Relaxed structures: Hf3Zr3VBi2

In Hf3Zr3VBi2, one Zr atom in 9 was replaced by Ti or Ta. All runs used one cell of 27 atoms, in which the atoms and the lattice relaxed.

Hf3Zr3VBi2 (P31m), relaxed in HSE06:
{"group": "P31m", "cell": {"a": 7.808, "c": 3.793}, "sites": [["Bi", "2b", "1/3", "2/3", 0.9999], ["Hf", "3c", 0, 0.7646, 0], ["V", "1a", 0, 0, 0.5002], ["Zr", "3c", 0, 0.3897, 0.5]]}

Ti substituting for Zr in Hf3Zr3VBi2 (P31m), 1 in 9, relaxed in r2SCAN:
27
Lattice="7.8293 0.0443 3.7948 -3.8764 6.7142 3.795 -3.953 -6.7582 3.7948" pbc="T T T"
Zr -1.584 -2.654 1.897
Zr 3.091 0.045 1.897
V -0.047 0.081 1.896
Ti -1.413 2.447 1.898
Hf -2.968 -5.171 3.818
Bi 0.003 -4.471 3.794
Bi -3.972 -2.308 3.837
Bi 3.87 -2.238 3.794
Hf 0.886 -1.534 3.798
Hf -1.87 -0.067 3.775
Hf 5.962 -0.015 3.818
Hf 0.993 1.586 3.775
Bi -3.844 2.255 3.753
Bi 3.984 2.286 3.837
Bi -0.031 4.456 3.753
Hf -2.993 5.185 3.769
Zr 2.386 -4.132 5.701
Zr -1.55 -2.64 5.704
Zr -4.753 0.024 5.682
Zr 3.062 0.022 5.704
V -0.043 0.075 5.688
Zr -1.486 2.573 5.682
Zr 2.356 4.128 5.682
Hf 0.885 -1.533 7.613
Hf -1.869 -0.071 7.586
Hf 0.996 1.583 7.586
V -0.052 0.09 9.494

Ti substituting for Zr in Hf3Zr3VBi2 (P31m), 1 in 9, relaxed in PBEsol:
27
Lattice="7.7838 0.0308 3.7175 -3.8653 6.6948 3.7176 -3.9186 -6.7256 3.7175" pbc="T T T"
Zr -1.557 -2.627 1.859
Zr 3.054 0.035 1.859
V -0.035 0.06 1.86
Ti -1.407 2.438 1.859
Hf -2.949 -5.131 3.74
Bi 0.006 -4.455 3.717
Bi 3.855 -2.233 3.717
Hf 0.896 -1.552 3.726
Hf -1.871 -0.05 3.699
Hf 5.918 -0.012 3.74
Hf 0.978 1.595 3.699
Bi -3.83 2.254 3.673
Bi -0.037 4.444 3.673
Hf -2.972 5.148 3.692
Bi -3.942 -2.289 3.761
Bi 3.953 2.269 3.761
Zr 2.381 -4.123 5.584
Zr -1.525 -2.615 5.588
Zr -4.743 0.032 5.564
Zr 3.027 0.013 5.588
V -0.032 0.056 5.572
Zr -1.482 2.567 5.568
Zr 2.344 4.124 5.564
Hf -1.867 -0.052 7.432
Hf 0.979 1.591 7.432
Hf 0.896 -1.552 7.454
V -0.037 0.065 9.299

Ti substituting for Zr in Hf3Zr3VBi2 (P31m), 1 in 9, relaxed in HSE06:
27
Lattice="7.8358 0.0678 3.7838 -3.86 6.6856 3.7854 -3.9767 -6.7521 3.7838" pbc="T T T"
Zr -1.603 -2.666 1.89
V -0.062 0.108 1.888
Zr 3.111 0.055 1.89
Ti -1.416 2.452 1.892
Bi -3.84 2.231 3.745
Bi -0.012 4.442 3.745
Hf -2.976 -5.171 3.806
Bi -3.977 -2.313 3.824
Hf 0.879 -1.523 3.786
Hf -1.869 -0.082 3.765
Hf 5.966 -0.008 3.806
Hf 1.006 1.577 3.765
Bi 3.991 2.288 3.824
Hf -2.982 5.165 3.758
Zr 2.37 -4.105 5.688
Zr -1.569 -2.65 5.688
Zr -4.738 0.008 5.668
Zr 3.08 0.034 5.688
V -0.058 0.101 5.676
Zr -1.483 2.569 5.664
Zr 2.362 4.107 5.668
Hf 0.878 -1.521 7.596
Hf -1.873 -0.091 7.567
Hf 1.015 1.577 7.567
Bi -3.868 2.224 7.569
Bi 0.008 4.461 7.569
V -0.069 0.119 9.467

Ta substituting for Zr in Hf3Zr3VBi2 (P31m), 1 in 9, relaxed in r2SCAN:
27
Lattice="7.8414 0.031 3.7678 -3.8942 6.745 3.7685 -3.9476 -6.7754 3.7678" pbc="T T T"
Zr -1.584 -2.655 1.886
Zr 3.091 0.044 1.886
V -0.056 0.097 1.863
Ta -1.393 2.413 1.888
Bi -3.865 2.274 3.724
Bi -0.037 4.484 3.724
Hf -2.999 5.194 3.731
Hf -2.952 -5.163 3.785
Bi -3.973 -2.3 3.812
Hf 0.888 -1.538 3.762
Hf -1.879 -0.053 3.754
Hf 5.948 -0.025 3.785
Hf 0.986 1.601 3.754
Bi 3.979 2.29 3.812
Zr -4.76 0.039 5.64
Zr -1.487 2.575 5.619
Zr 2.346 4.142 5.64
Zr 2.401 -4.159 5.68
Zr -1.537 -2.64 5.664
Zr 3.054 0.011 5.664
V -0.033 0.057 5.653
Hf -1.869 -0.058 7.532
Hf 0.985 1.589 7.532
Bi -3.867 2.264 7.535
Bi -0.027 4.481 7.535
Hf 0.896 -1.552 7.582
V -0.05 0.087 9.44

Ta substituting for Zr in Hf3Zr3VBi2 (P31m), 1 in 9, relaxed in PBEsol:
27
Lattice="7.7922 0.008 3.6907 -3.8894 6.7367 3.6913 -3.9031 -6.7443 3.6907" pbc="T T T"
Zr -1.542 -2.626 1.849
Zr 3.045 0.023 1.849
V -0.033 0.057 1.837
Ta -1.39 2.408 1.848
Hf -2.937 -5.126 3.712
Bi 0.029 -4.474 3.691
Bi -3.934 -2.276 3.733
Bi 3.861 -2.262 3.691
Hf 0.907 -1.57 3.701
Hf -1.881 -0.023 3.674
Hf 5.908 -0.019 3.712
Hf 0.961 1.617 3.674
Bi 3.938 2.269 3.733
Hf -2.98 5.162 3.653
Zr -1.503 -2.611 5.548
Zr -4.752 0.049 5.522
V -0.021 0.037 5.532
Zr 3.013 -0.004 5.548
Zr -1.49 2.582 5.508
Zr 2.333 4.14 5.522
Zr 2.397 -4.152 5.561
Bi -3.948 -2.263 7.337
Bi 3.934 2.288 7.337
Hf 0.912 -1.579 7.412
Hf -1.863 -0.027 7.379
Hf 0.955 1.6 7.379
V -0.029 0.05 9.241

Ta substituting for Zr in Hf3Zr3VBi2 (P31m), 1 in 9, relaxed in HSE06:
27
Lattice="7.8432 0.0627 3.7675 -3.8676 6.6989 3.7681 -3.9759 -6.7611 3.7675" pbc="T T T"
Zr -1.605 -2.667 1.883
V -0.078 0.136 1.861
Zr 3.112 0.056 1.883
Ta -1.41 2.443 1.884
Bi -3.85 2.239 3.728
Bi -0.014 4.454 3.728
Hf -2.983 5.167 3.736
Hf -2.963 -5.165 3.775
Bi -3.977 -2.308 3.807
Hf 0.878 -1.522 3.759
Hf -1.872 -0.08 3.759
Hf 5.954 -0.017 3.775
Hf 1.006 1.581 3.759
Bi 3.988 2.29 3.807
Zr -4.73 0.014 5.642
Zr -1.479 2.562 5.617
Zr 2.353 4.104 5.642
Zr 2.376 -4.116 5.686
Zr -1.566 -2.655 5.664
Zr 3.082 0.029 5.664
V -0.053 0.091 5.66
Hf -1.872 -0.09 7.537
Hf 1.014 1.576 7.537
Bi -3.858 2.235 7.535
Bi -0.006 4.458 7.535
Hf 0.884 -1.53 7.577
V -0.068 0.117 9.433
